Relaxed structures: HfZr2N3

In HfZr2N3, one Hf atom in 5 was replaced by Ta, W or Pb. All runs used one cell of 30 atoms, in which the atoms and the lattice relaxed.

Ta substituting for Hf in HfZr2N3 (I4/mmm), 1 in 5, relaxed in PBE (VASP):
{"group": "I4/m", "cell": {"a": 7.225, "c": 13.696}, "sites": [["Hf", "8h", 0.1058, 0.6974, 0.5], ["N", "2b", 0, 0, 0.5], ["N", "4e", 0, 0, 0.1624], ["N", "8h", 0.1012, 0.6978, 0], ["N", "16i", 0.0999, 0.6994, 0.3371], ["Ta", "2a", 0, 0, 0], ["Zr", "4e", 0, 0, 0.3302], ["Zr", "16i", 0.1007, 0.7006, 0.1683]]}

W substituting for Hf in HfZr2N3 (I4/mmm), 1 in 5, relaxed in PBE (VASP):
{"group": "I4/m", "cell": {"a": 7.217, "c": 13.68}, "sites": [["Hf", "8h", 0.1106, 0.6966, 0], ["N", "2a", 0, 0, 0], ["N", "4e", 0, 0, 0.3354], ["N", "8h", 0.101, 0.6954, 0.5], ["N", "16i", 0.1, 0.6986, 0.1631], ["W", "2b", 0, 0, 0.5], ["Zr", "4e", 0, 0, 0.1679], ["Zr", "16i", 0.1014, 0.7007, 0.3324]]}

Pb substituting for Hf in HfZr2N3 (I4/mmm), 1 in 5, relaxed in PBE (VASP):
{"group": "I4/m", "cell": {"a": 7.308, "c": 13.905}, "sites": [["Hf", "8h", 0.1054, 0.7007, 0], ["N", "2a", 0, 0, 0], ["N", "4e", 0, 0, 0.3224], ["N", "8h", 0.1048, 0.6742, 0.5], ["N", "16i", 0.1023, 0.701, 0.1616], ["Pb", "2b", 0, 0, 0.5], ["Zr", "4e", 0, 0, 0.1637], ["Zr", "16i", 0.1004, 0.6972, 0.3285]]}
